Relaxed structures: AlYLu2O6

In AlYLu2O6, every Al atom was replaced by Sc, Ti or Nd. Each began in the structure of AlYLu2O6, and the atoms and the lattice relaxed within its symmetry.

ScYLu2O6 (R32), held on the lattice of AlYLu2O6, relaxed in PBEsol (VASP):
{"group": "R32", "cell": {"a": 5.543, "c": 14.61}, "sites": [["Lu", "6c", 0, 0, 0.2496], ["O", "9d", 0, 0.379, 0], ["O", "9e", 0, 0.6459, 0.5], ["Sc", "3b", 0, 0, 0.5], ["Y", "3a", 0, 0, 0]]}
